NbMnGe4 (C2/m)

The starting structure is that of WSi2 (I4/mmm), with W replaced by equal parts of Nb and Mn and Si replaced by Ge in one ordered arrangement.

Structure relaxed by PBE in a DFT program. Relaxed separately: the machine-learned potential MACE-MPA-0.

Computing times, on virtual CPUs of a shared Intel Xeon (Granite Rapids) server
Method | k-points | One run
PBE | 11×11×6 | 71 s on 6 CPUs
MACE-MPA-0 | n/a | under 1 s on 1 CPU
One run is the wall time to compute the 6-atom cell from scratch, at fixed geometry with those k-points, plus any analysis of its bands, orbitals and charges, which differs between methods.

The density of states is a broadened average over interpolated bands, and can be 20% or more from the value at the Fermi level itself. The formation energy's elemental references include antiferromagnetic fcc Mn. Bulk NbMnGe4 was computed with parallel spins. At its relaxed geometry under PBE, the lower of two antiparallel starts ends within 15 meV per magnetic atom, so the true order is left open.

data_NbMnGe4
_symmetry_space_group_name_H-M 'C2/m'
_symmetry_Int_Tables_number 12
_cell_length_a 9.006
_cell_length_b 3.383
_cell_length_c 6.552
_cell_angle_alpha 90
_cell_angle_beta 111.19
_cell_angle_gamma 90
loop_
_atom_site_label
_atom_site_fract_x
_atom_site_fract_y
_atom_site_fract_z
Mn1 0 0 0.5
Ge1 0.3359 0 0.1785
Ge2 0.6552 0 0.3413
Nb1 0 0 0

At 0 K, MACE-MPA-0 finds no imaginary vibration in a supercell of 48 atoms.

Formation energy (eV/atom): PBE gives −0.091, MACE-MPA-0 gives −0.100
Spin moment per atom (μB): PBE gives 0.25
Volume per atom (Å³): PBE gives 15.51, MACE-MPA-0 gives 15.89
Bulk modulus (GPa): MACE-MPA-0 gives 91
Density of states at E_F (states/eV per atom): PBE gives 0.47

It has no band gap in PBE, and the states at the Fermi level are mainly Mn d and Nb d.